Relaxed structures: In5Ga3As8

In In5Ga3As8, one As atom in 16 (site 1 of 6) was replaced by P, S or Sn. All runs used one cell of 32 atoms, in which the atoms and the lattice relaxed.

In5Ga3As8 (Pmm2), relaxed in r2SCAN (VASP):
{"group": "Pmm2", "cell": {"a": 4.196, "b": 8.392, "c": 11.906}, "sites": [["As", "1c", 0.5, 0, 0.5198], ["As", "1c", 0.5, 0, 0.9854], ["As", "1d", 0.5, 0.5, 0.5037], ["As", "1d", 0.5, 0.5, 0.9813], ["As", "2g", 0, 0.2396, 0.7567], ["As", "2g", 0, 0.2486, 0.2479], ["Ga", "1a", 0, 0, 0.6354], ["Ga", "2h", 0.5, 0.2461, 0.8703], ["In", "1a", 0, 0, 0.1164], ["In", "1b", 0, 0.5, 0.1159], ["In", "1b", 0, 0.5, 0.633], ["In", "2h", 0.5, 0.2442, 0.3797]]}

In5Ga3As8 (Pmm2), relaxed in PBEsol (VASP):
{"group": "Pmm2", "cell": {"a": 4.189, "b": 8.393, "c": 11.88}, "sites": [["As", "1a", 0, 0, 0.5194], ["As", "1a", 0, 0, 0.9856], ["As", "1b", 0, 0.5, 0.5036], ["As", "1b", 0, 0.5, 0.9812], ["As", "2h", 0.5, 0.2396, 0.7566], ["As", "2h", 0.5, 0.2489, 0.2477], ["Ga", "1c", 0.5, 0, 0.6351], ["Ga", "2g", 0, 0.2461, 0.8705], ["In", "1c", 0.5, 0, 0.1169], ["In", "1d", 0.5, 0.5, 0.1158], ["In", "1d", 0.5, 0.5, 0.6333], ["In", "2g", 0, 0.2442, 0.3798]]}

P substituting for As (site 1 of 6) in In5Ga3As8 (Pmm2), 1 in 16, relaxed in r2SCAN (VASP):
32
Lattice="8.3789 0 0 0 -8.3814 0 -4.1895 0 -11.8845" pbc="T T T"
As 0 -4.191 -11.661
As 4.189 -4.191 -11.658
As 0 0 -11.719
P 4.189 0 -11.709
Ga 4.189 -6.37 -10.38
Ga 4.189 -2.012 -10.38
Ga 0 -6.322 -10.343
Ga 0 -2.06 -10.343
As -2.105 -6.381 -9.006
As 2.105 -6.381 -9.006
As -2.105 -2 -9.006
As 2.105 -2 -9.006
Ga -2.094 0 -7.551
Ga 2.094 0 -7.551
In -2.117 -4.191 -7.538
In 2.117 -4.191 -7.538
As 0 0 -6.177
As 4.189 0 -6.173
As 0 -4.191 -6.018
As 4.189 -4.191 -5.962
In 0 -6.324 -4.521
In 4.189 -6.346 -4.491
In 0 -2.058 -4.521
In 4.189 -2.035 -4.491
As 2.083 -6.306 -2.932
As 6.296 -6.306 -2.932
As 2.083 -2.075 -2.932
As 6.296 -2.075 -2.932
In 2.091 -4.191 -1.375
In 6.288 -4.191 -1.375
In 2.049 0 -1.347
In 6.33 0 -1.347

P substituting for As (site 1 of 6) in In5Ga3As8 (Pmm2), 1 in 16, relaxed in PBEsol (VASP):
32
Lattice="8.3623 0 0 0 -8.367 0 -4.1811 0 -11.8515" pbc="T T T"
As 0 0 -11.687
P 4.181 0 -11.675
As 0 -4.183 -11.632
As 4.181 -4.183 -11.626
Ga 4.181 -6.359 -10.353
Ga 4.181 -2.008 -10.353
Ga 0 -6.309 -10.317
Ga 0 -2.058 -10.317
As -2.101 -6.369 -8.981
As 2.101 -6.369 -8.981
As -2.101 -1.998 -8.981
As 2.101 -1.998 -8.981
In -2.116 -4.183 -7.518
In 2.116 -4.183 -7.518
Ga -2.09 0 -7.528
Ga 2.09 0 -7.528
As 0 0 -6.159
As 4.181 0 -6.156
As 0 -4.183 -6.002
As 4.181 -4.183 -5.938
In 0 -6.314 -4.509
In 4.181 -6.34 -4.476
In 0 -2.053 -4.509
In 4.181 -2.027 -4.476
As 2.078 -6.296 -2.924
As 6.285 -6.296 -2.924
As 2.078 -2.071 -2.924
As 6.285 -2.071 -2.924
In 2.086 -4.183 -1.373
In 6.277 -4.183 -1.373
In 2.041 0 -1.341
In 6.321 0 -1.341

S substituting for As (site 1 of 6) in In5Ga3As8 (Pmm2), 1 in 16, relaxed in r2SCAN (VASP):
32
Lattice="8.4002 0 0 0 -8.4575 0 -4.2001 0 -11.8768" pbc="T T T"
As 4.2 -4.229 -11.673
As 0 0 -11.664
S 4.2 0 -11.702
As 0 -4.229 -11.641
Ga 0 -6.36 -10.327
Ga 4.2 -6.352 -10.349
Ga 0 -2.098 -10.327
Ga 4.2 -2.106 -10.349
As -2.112 -6.453 -8.998
As 2.112 -6.453 -8.998
As -2.112 -2.005 -8.998
As 2.112 -2.005 -8.998
In -2.135 -4.229 -7.545
In 2.135 -4.229 -7.545
Ga -2.11 0 -7.533
Ga 2.11 0 -7.533
As 0 0 -6.183
As 4.2 0 -6.156
As 0 -4.229 -6.031
As 4.2 -4.229 -5.943
In 0 -6.385 -4.547
In 4.2 -6.409 -4.483
In 0 -2.073 -4.547
In 4.2 -2.048 -4.483
As 2.072 -6.347 -2.928
As 6.329 -6.347 -2.928
As 2.072 -2.11 -2.928
As 6.329 -2.11 -2.928
In 2.111 -4.229 -1.364
In 6.29 -4.229 -1.364
In 2.123 0 -1.396
In 6.277 0 -1.396

S substituting for As (site 1 of 6) in In5Ga3As8 (Pmm2), 1 in 16, relaxed in PBEsol (VASP):
32
Lattice="8.3928 0 0 0 -8.4293 0 -4.1964 0 -11.8321" pbc="T T T"
S 4.196 0 -11.661
As 0 -4.215 -11.602
As 4.196 -4.215 -11.635
As 0 0 -11.618
Ga 0 -6.335 -10.283
Ga 4.196 -6.336 -10.311
Ga 0 -2.095 -10.283
Ga 4.196 -2.093 -10.311
As -2.111 -6.431 -8.965
As 2.111 -6.431 -8.965
As -2.111 -1.998 -8.965
As 2.111 -1.998 -8.965
In -2.142 -4.215 -7.518
In 2.142 -4.215 -7.518
Ga -2.109 0 -7.501
Ga 2.109 0 -7.501
As 0 0 -6.161
As 4.196 0 -6.131
As 0 -4.215 -6.019
As 4.196 -4.215 -5.912
In 0 -6.362 -4.533
In 4.196 -6.393 -4.458
In 0 -2.067 -4.533
In 4.196 -2.036 -4.458
As 2.067 -6.324 -2.92
As 6.325 -6.324 -2.92
As 2.067 -2.105 -2.92
As 6.325 -2.105 -2.92
In 2.109 -4.215 -1.359
In 6.284 -4.215 -1.359
In 2.118 0 -1.388
In 6.275 0 -1.388

Sn substituting for As (site 1 of 6) in In5Ga3As8 (Pmm2), 1 in 16, relaxed in r2SCAN (VASP):
32
Lattice="8.3637 0 0 0 -8.4355 0 -4.1819 0 -12.0949" pbc="T T T"
As 0 -4.218 -11.854
As 0 0 -11.925
Sn 4.182 0 -11.908
As 4.182 -4.218 -11.837
Ga 0 -6.361 -10.523
Ga 4.182 -6.293 -10.451
Ga 0 -2.075 -10.523
Ga 4.182 -2.142 -10.451
As -2.066 -6.396 -9.115
As 2.066 -6.396 -9.115
As -2.066 -2.039 -9.115
As 2.066 -2.039 -9.115
Ga -2.079 0 -7.677
Ga 2.079 0 -7.677
In -2.024 -4.218 -7.633
In 2.024 -4.218 -7.633
As 0 0 -6.255
As 4.182 0 -6.293
As 4.182 -4.218 -6.184
As 0 -4.218 -6.012
In 4.182 -6.332 -4.668
In 4.182 -2.103 -4.668
In 0 -6.385 -4.563
In 0 -2.05 -4.563
As 2.133 -6.301 -3.029
As 6.231 -6.301 -3.029
As 2.133 -2.135 -3.029
As 6.231 -2.135 -3.029
In 2.152 0 -1.538
In 6.211 0 -1.538
In 2.09 -4.218 -1.38
In 6.274 -4.218 -1.38

Sn substituting for As (site 1 of 6) in In5Ga3As8 (Pmm2), 1 in 16, relaxed in PBEsol (VASP):
32
Lattice="8.3461 0 0 0 -8.4203 0 -4.1731 0 -12.0565" pbc="T T T"
As 0 0 -11.888
Sn 4.173 0 -11.869
As 0 -4.21 -11.821
As 4.173 -4.21 -11.805
Ga 0 -6.347 -10.494
Ga 0 -2.073 -10.494
Ga 4.173 -6.277 -10.417
Ga 4.173 -2.143 -10.417
As -2.062 -6.384 -9.087
As 2.062 -6.384 -9.087
As -2.062 -2.036 -9.087
As 2.062 -2.036 -9.087
In -2.014 -4.21 -7.609
In 2.014 -4.21 -7.609
Ga -2.075 0 -7.649
Ga 2.075 0 -7.649
As 4.173 0 -6.271
As 4.173 -4.21 -6.169
As 0 0 -6.234
As 0 -4.21 -5.983
In 4.173 -6.321 -4.655
In 4.173 -2.099 -4.655
In 0 -6.38 -4.544
In 0 -2.04 -4.544
As 2.13 -6.289 -3.018
As 6.217 -6.289 -3.018
As 2.13 -2.131 -3.018
As 6.217 -2.131 -3.018
In 2.149 0 -1.533
In 6.197 0 -1.533
In 2.085 -4.21 -1.378
In 6.261 -4.21 -1.378
